Relaxed structures: BN

In a sheet of BN, every N atom was replaced by P, As or Sb. Each began in the structure of BN, and the atoms and the in-plane lattice relaxed within its symmetry.

A sheet of BAs, relaxed in PBE (VASP):
2
Lattice="3.3906 0 0 -1.6953 2.9363 0 0 0 13" pbc="T T F"
B 0 0 6.5
As 0 1.958 6.5

A sheet of BSb, relaxed in PBE (VASP):
2
Lattice="3.7376 0 0 -1.8688 3.2369 0 0 0 13" pbc="T T F"
B 0 0 6.5
Sb 0 2.158 6.5
